Relaxed structures: Mn3O4

In Mn3O4, one O atom in 16 was replaced by B, N or S. All runs used one cell of 28 atoms, in which the atoms and the lattice relaxed.

B substituting for O in Mn3O4 (I41/amd), 1 in 16, spin-polarized, not the ground state, relaxed in PBE:
28
Lattice="-5.9032 0 0 0 -5.8765 0.0156 0 -0.0256 9.0694" pbc="T T T"
Mn 0 -5.856 0.109
O -4.269 -2.961 1.118
O -1.635 -2.961 1.118
Mn -2.952 -4.412 1.226
Mn -2.952 -1.514 1.286
O -4.272 -0.019 1.378
O -1.632 -0.019 1.378
Mn 0 -2.848 2.198
Mn -4.457 -5.849 3.425
Mn -1.447 -5.849 3.425
O -2.952 -4.651 3.434
O -2.952 -1.438 3.374
O 0 -1.259 3.365
B 0 -4.401 3.456
Mn -2.952 -2.99 4.545
O -4.587 -5.884 5.454
O -1.316 -5.884 5.454
Mn 0 -4.397 5.482
Mn 0 -1.505 5.604
O -4.616 -2.963 5.727
O -1.287 -2.963 5.727
Mn -2.952 -0.04 6.728
O 0 -4.283 7.939
Mn -4.431 -2.974 7.932
Mn -1.472 -2.974 7.932
O -2.952 -1.663 7.944
O -2.952 -4.29 7.961
O 0 -1.646 7.954

N substituting for O in Mn3O4 (I41/amd), 1 in 16, spin-polarized, not the ground state, relaxed in PBE:
28
Lattice="-5.8298 0 0 0 -5.8404 0.0145 0 -0.024 9.3889" pbc="T T T"
O -4.214 -5.838 1.209
O -1.616 -5.838 1.209
Mn -2.915 -4.379 1.207
O -4.226 -2.932 1.168
O -1.603 -2.932 1.168
Mn -2.915 -1.469 1.21
Mn 0 -2.982 2.454
O -2.915 -1.29 3.45
O -2.915 -4.521 3.485
Mn -4.388 -5.81 3.551
Mn -1.442 -5.81 3.551
O 0 -1.298 3.56
N 0 -4.511 3.772
Mn -2.915 -2.89 4.668
Mn 0 -4.401 5.767
O -4.542 -2.949 5.887
O -1.288 -2.949 5.887
Mn 0 -1.486 5.855
O -4.539 -0.019 5.857
O -1.29 -0.019 5.857
Mn -2.915 -0.035 7.056
O 0 -4.266 8.041
Mn -4.374 -2.957 8.207
Mn -1.456 -2.957 8.207
O 0 -1.669 8.191
O -2.915 -4.241 8.252
O -2.915 -1.661 8.256
Mn 0 -5.847 9.372

S substituting for O in Mn3O4 (I41/amd), 1 in 16, spin-polarized, not the ground state, relaxed in PBE:
28
Lattice="-5.888 0 0 0 -5.8556 0.0306 0 -0.0497 9.8118" pbc="T T T"
O -4.224 -2.914 1.094
O -1.664 -2.914 1.094
Mn -2.944 -1.45 1.107
Mn -2.944 -4.402 1.228
O -4.237 -0.01 1.207
O -1.651 -0.01 1.207
Mn 0 -2.574 2.147
O -2.944 -4.685 3.732
S 0 -4.281 3.736
O -2.944 -1.46 3.705
O 0 -1.279 3.693
Mn -4.354 -0.12 3.741
Mn -1.534 -0.12 3.741
Mn -2.944 -3.052 4.998
Mn 0 -1.528 6.227
O -4.593 -0.072 6.164
O -1.295 -0.072 6.164
Mn 0 -4.456 6.271
O -4.578 -2.977 6.287
O -1.31 -2.977 6.287
Mn -2.944 -0.056 7.373
O -2.944 -4.274 8.624
O 0 -4.273 8.57
Mn -4.411 -2.977 8.586
Mn -1.477 -2.977 8.586
O -2.944 -1.675 8.621
O 0 -1.678 8.587
Mn 0 -5.871 9.831
